Relaxed structures: Fe4Pt3Pd

Biaxial strain was applied to Fe4Pt3Pd in the (010) plane. Positive strain is tensile. Indices refer to the conventional cell of the ordered crystal (Cmmm). On the tetragonal axes of the simpler crystal in which Pd and Pt aren't told apart, (010) is of the type {100}. The atoms and the rest of the lattice relaxed, so that the only stress is the imposed one.

Fe4Pt3Pd (Cmmm), -0.5% biaxial strain in the (010) plane, spin-polarized, relaxed in PBE (VASP):
{"group": "Cmmm", "cell": {"a": 5.419, "b": 10.919, "c": 3.747}, "sites": [["Fe", "8p", 0.2493, 0.1254, 0], ["Pd", "2c", 0, 0.5, 0.5], ["Pt", "2d", 0, 0, 0.5], ["Pt", "4j", 0, 0.2504, 0.5]]}

Fe4Pt3Pd (Cmmm), +0.5% biaxial strain in the (010) plane, spin-polarized, relaxed in PBE (VASP):
{"group": "Cmmm", "cell": {"a": 5.474, "b": 10.85, "c": 3.784}, "sites": [["Fe", "8p", 0.2491, 0.1255, 0], ["Pd", "2c", 0, 0.5, 0.5], ["Pt", "2d", 0, 0, 0.5], ["Pt", "4j", 0, 0.2505, 0.5]]}

Fe4Pt3Pd (Cmmm), +1% biaxial strain in the (010) plane, spin-polarized, relaxed in PBE (VASP):
{"group": "Cmmm", "cell": {"a": 5.501, "b": 10.82, "c": 3.803}, "sites": [["Fe", "8p", 0.249, 0.1256, 0], ["Pd", "2c", 0, 0.5, 0.5], ["Pt", "2d", 0, 0, 0.5], ["Pt", "4j", 0, 0.2505, 0.5]]}

Fe4Pt3Pd (Cmmm), +1% biaxial strain in the (010) plane, other dimensions held, spin-polarized, relaxed in PBE (VASP):
{"group": "Cmmm", "cell": {"a": 5.501, "b": 10.883, "c": 3.803}, "sites": [["Fe", "8p", 0.249, 0.1256, 0], ["Pd", "2c", 0, 0.5, 0.5], ["Pt", "2d", 0, 0, 0.5], ["Pt", "4j", 0, 0.2504, 0.5]]}
